Relaxed structures: PdIn

The amount of Rh in PdIn was varied, by putting it in place of one In atom in cells of 32, 16 and 8 atoms. In each cell the atoms and the lattice relaxed.

PdIn (Pm-3m), relaxed in MS0 (VASP):
{"group": "Pm-3m", "cell": {"a": 3.248}, "sites": [["In", "1b", 0.5, 0.5, 0.5], ["Pd", "1a", 0, 0, 0]]}

Rh substituting for In in PdIn (Pm-3m), 6.25% Rh, relaxed in r2SCAN (our DFT code):
{"group": "Fm-3m", "cell": {"a": 13.022}, "sites": [["In", "4b", 0, 0, 0.5], ["In", "8c", 0.25, 0.25, 0.25], ["In", "24d", 0, 0.25, 0.25], ["In", "24e", 0, 0, 0.236], ["Pd", "32f", 0.1225, 0.1225, 0.3775], ["Pd", "32f", 0.1294, 0.1294, 0.1294], ["Rh", "4a", 0, 0, 0]]}

Rh substituting for In in PdIn (Pm-3m), 6.25% Rh, relaxed in PBEsol (our DFT code):
{"group": "Fm-3m", "cell": {"a": 12.94}, "sites": [["In", "4b", 0, 0, 0.5], ["In", "8c", 0.25, 0.25, 0.25], ["In", "24d", 0, 0.25, 0.25], ["In", "24e", 0, 0, 0.2368], ["Pd", "32f", 0.1227, 0.1227, 0.3773], ["Pd", "32f", 0.129, 0.129, 0.129], ["Rh", "4a", 0, 0, 0]]}

Rh substituting for In in PdIn (Pm-3m), 6.25% Rh, relaxed in MS0 (VASP):
{"group": "Fm-3m", "cell": {"a": 12.959}, "sites": [["In", "4b", 0, 0, 0.5], ["In", "8c", 0.25, 0.25, 0.25], ["In", "24d", 0, 0.25, 0.25], ["In", "24e", 0, 0, 0.236], ["Pd", "32f", 0.1225, 0.1225, 0.3775], ["Pd", "32f", 0.1292, 0.1292, 0.1292], ["Rh", "4a", 0, 0, 0]]}

Rh substituting for In in PdIn (Pm-3m), 6.25% Rh, relaxed in HSE06 (our DFT code):
{"group": "Fm-3m", "cell": {"a": 13.035}, "sites": [["In", "4b", 0, 0, 0.5], ["In", "8c", 0.25, 0.25, 0.25], ["In", "24d", 0, 0.25, 0.25], ["In", "24e", 0, 0, 0.234], ["Pd", "32f", 0.1223, 0.1223, 0.3777], ["Pd", "32f", 0.1302, 0.1302, 0.1302], ["Rh", "4a", 0, 0, 0]]}

Rh substituting for In in PdIn (Pm-3m), 12.5% Rh, relaxed in r2SCAN (our DFT code):
16
Lattice="6.4795 0.0068 -0.0064 0.0068 6.4789 -0.0068 -0.0064 -0.0068 6.4795" pbc="T T T"
Pd 3.229 0.102 0.008
Pd 0.089 3.242 0.013
Pd 3.124 3.141 0.113
In 4.979 1.62 1.632
In 4.843 4.857 1.558
In 1.606 4.999 1.632
Rh 1.516 1.526 1.722
Pd 3.224 3.242 3.148
Pd 6.47 3.347 3.24
Pd 3.328 0.003 3.252
Pd 6.37 6.386 3.341
In 1.599 1.613 4.739
In 4.837 1.691 4.874
In 4.785 4.797 4.925
In 1.673 4.851 4.874
Pd 6.459 0.003 6.383

Rh substituting for In in PdIn (Pm-3m), 12.5% Rh, relaxed in PBEsol (our DFT code):
16
Lattice="6.4396 0.009 -0.0091 0.009 6.4382 -0.009 -0.0091 -0.009 6.4396" pbc="T T T"
Pd 3.205 0.121 0.011
Pd 0.107 3.219 0.013
Pd 3.087 3.102 0.129
In 4.813 4.827 1.532
In 4.966 1.611 1.62
In 1.596 4.981 1.62
Rh 1.493 1.506 1.723
Pd 3.204 3.219 3.11
Pd 3.321 0.005 3.227
Pd 6.431 3.343 3.216
Pd 6.318 6.333 3.328
In 1.587 1.602 4.69
In 4.804 1.691 4.843
In 1.675 4.818 4.843
In 4.744 4.757 4.903
Pd 6.42 0.005 6.326

Rh substituting for In in PdIn (Pm-3m), 12.5% Rh, relaxed in MS0 (VASP):
16
Lattice="6.4464 0.0043 -0.004 0.0043 6.4427 -0.0043 -0.004 -0.0043 6.4464" pbc="T T T"
Pd 3.207 0.101 0.015
Pd 0.088 3.218 0.019
Pd 3.107 3.125 0.115
In 4.936 1.612 1.62
In 4.826 4.832 1.56
In 1.602 4.953 1.62
Rh 1.514 1.528 1.709
Pd 3.203 3.218 3.135
Pd 3.302 0.008 3.231
Pd 6.44 3.315 3.225
Pd 6.345 6.359 3.32
In 1.598 1.608 4.733
In 4.819 1.682 4.846
In 1.658 4.828 4.843
In 4.757 4.77 4.908
Pd 6.433 0.008 6.363

Rh substituting for In in PdIn (Pm-3m), 12.5% Rh, relaxed in HSE06 (our DFT code):
16
Lattice="6.4798 0.0028 -0.0026 0.0028 6.4811 -0.0028 -0.0026 -0.0028 6.4798" pbc="T T T"
Pd 3.228 0.066 0.012
Pd 0.05 3.244 0.011
Pd 3.164 3.179 0.075
In 4.938 1.621 1.634
In 4.844 4.86 1.587
In 1.606 4.951 1.634
Rh 1.546 1.564 1.693
Pd 3.229 3.244 3.189
Pd 3.293 0.001 3.253
Pd 6.466 3.313 3.251
Pd 6.403 6.419 3.314
In 1.603 1.618 4.782
In 4.841 1.665 4.875
In 4.807 4.824 4.909
In 1.65 4.857 4.876
Pd 6.464 0.001 6.424

Rh substituting for In in PdIn (Pm-3m), 25% Rh, relaxed in r2SCAN (our DFT code) (doubtful: the result may have an error that comes from the set-up or the analysis):
{"group": "R3m", "cell": {"a": 9.085, "c": 5.6}, "sites": [["In", "9b", 0.1815, 0.3629, 0.8487], ["Pd", "3a", 0, 0, 0.925], ["Pd", "9b", 0.1774, 0.3549, 0.3495], ["Rh", "3a", 0, 0, 0.4455]]}

Rh substituting for In in PdIn (Pm-3m), 25% Rh, relaxed in PBEsol (our DFT code) (doubtful: the result may have an error that comes from the set-up or the analysis):
{"group": "R3m", "cell": {"a": 9.024, "c": 5.567}, "sites": [["In", "9b", 0.181, 0.362, 0.8484], ["Pd", "3a", 0, 0, 0.9256], ["Pd", "9b", 0.1774, 0.3547, 0.3491], ["Rh", "3a", 0, 0, 0.447]]}

Rh substituting for In in PdIn (Pm-3m), 25% Rh, relaxed in LDA (Quantum ESPRESSO) (doubtful: the result may have an error that comes from the set-up or the analysis):
{"group": "R3m", "cell": {"a": 8.934, "c": 5.508}, "sites": [["In", "9b", 0.1807, 0.3615, 0.8483], ["Pd", "3a", 0, 0, 0.9267], ["Pd", "9b", 0.1772, 0.3544, 0.3489], ["Rh", "3a", 0, 0, 0.4468]]}

Rh substituting for In in PdIn (Pm-3m), 25% Rh, relaxed in r2SCAN+rVV10 (VASP) (doubtful: the result may have an error that comes from the set-up or the analysis):
{"group": "R3m", "cell": {"a": 9.063, "c": 5.586}, "sites": [["In", "9b", 0.1808, 0.3617, 0.8482], ["Pd", "3a", 0, 0, 0.9268], ["Pd", "9b", 0.1772, 0.3544, 0.3489], ["Rh", "3a", 0, 0, 0.447]]}

Rh substituting for In in PdIn (Pm-3m), 25% Rh, relaxed in MS0 (VASP) (doubtful: the result may have an error that comes from the set-up or the analysis):
{"group": "R3m", "cell": {"a": 9.034, "c": 5.564}, "sites": [["In", "9b", 0.1806, 0.3612, 0.8479], ["Pd", "3a", 0, 0, 0.9275], ["Pd", "9b", 0.1771, 0.3541, 0.3481], ["Rh", "3a", 0, 0, 0.4495]]}

Rh substituting for In in PdIn (Pm-3m), 25% Rh, relaxed in HSE06 (our DFT code) (doubtful: the result may have an error that comes from the set-up or the analysis):
{"group": "R3m", "cell": {"a": 9.091, "c": 5.593}, "sites": [["In", "9b", 0.1819, 0.3637, 0.8494], ["Pd", "3a", 0, 0, 0.9255], ["Pd", "9b", 0.1776, 0.3552, 0.3493], ["Rh", "3a", 0, 0, 0.4435]]}
